CsRbH2Cl4 (I422)

The starting structure is a calculated one from the Open Quantum Materials Database.

How was it computed?
r2SCAN: meta-GGA DFT (our DFT code), gave the structure
evGW0@r2SCAN: many-body GW (VASP), at the r2SCAN geometry
PBEsol: plane-wave DFT (our DFT code), relaxed for itself
r2SCAN0+SOC: hybrid DFT (our DFT code), relaxed for itself

Computing times, on virtual CPUs of a shared AMD EPYC server
Method | k-points | One run
r2SCAN (our DFT code) | 5×5×5 | 46 s on 1 CPU
PBEsol (our DFT code) | 5×5×5 | 27 s on 1 CPU
LAK (VASP) | 5×5×5 | not given
HSE06 (VASP) | 3×3×3 | not given
r2SCAN0+SOC (our DFT code) | 3×3×3 | 3 min on 4 CPUs
evGW0@r2SCAN (VASP) | 2×2×2 | not given
One run is the wall time to compute the 8-atom cell from scratch, at fixed geometry with those k-points, plus any analysis of its bands, orbitals and charges, which differs between methods. Semilocal runs correct the energies, forces and stresses of HSE06 (VASP) and r2SCAN0+SOC (our DFT code) for a coarse k-mesh, and a single run's time leaves them out.

The evGW0@r2SCAN gap is rough, as its basis and k-mesh aren't fully converged. r2SCAN0 is a global hybrid on r2SCAN. r2SCAN0 typically makes a semiconductor's gap 0.7 eV too wide.

Where are the atoms?
The crystal is tetragonal (I422). Its primitive cell in POSCAR format:
CsRbH2Cl4
1.0
-3.6216 3.6216 4.3409
3.6216 -3.6216 4.3409
3.6216 3.6216 -4.3409
H Cl Rb Cs
2 4 1 1
Direct
0.75 0.25 0.5
0.25 0.75 0.5
0.902 0.402 0.8039
0.402 0.598 0.5
0.598 0.098 0.1961
0.098 0.902 0.5
0.5 0.5 0
0 0 0

Cs has 8 Cl at 3.50 Å; Rb has 8 Cl at 3.50 Å.

What does the calculation predict?
Property | Method and value
Band gap (eV) | r2SCAN gives 6.08, evGW0@r2SCAN gives 8.56, PBEsol gives 5.38, r2SCAN0+SOC gives 7.69
Formation energy (eV/atom) | r2SCAN gives −1.458, PBEsol gives −1.357
Volume per atom (Å³) | r2SCAN gives 28.47, PBEsol gives 27.60, r2SCAN0+SOC gives 28.27
Mean static permittivity | r2SCAN gives 8.1, PBEsol gives 7.7
Bulk modulus (GPa) | PBEsol gives 13
Harmonic-mean electron mass (m_e) | r2SCAN gives 0.442, PBEsol gives 0.421
Mean electronic permittivity | r2SCAN gives 2.40, PBEsol gives 2.56

In r2SCAN the gap is direct; the valence edge is mainly Cl p. The cohesive energies that follow leave out zero-point motion and spin-orbit coupling. Auxiliary-field quantum Monte Carlo (AFQMC, in our DFT code with VASP) gives a cohesive energy of 2.91 ± 0.08 eV/atom at the r2SCAN geometry, while PBEsol gives 2.93, r2SCAN gives 2.87, Hartree-Fock gives 2.00 and the RPA on Hartree-Fock's orbitals gives 2.72.

What is known of its stability?
At 0 K, r2SCAN finds no imaginary vibration at the zone centre.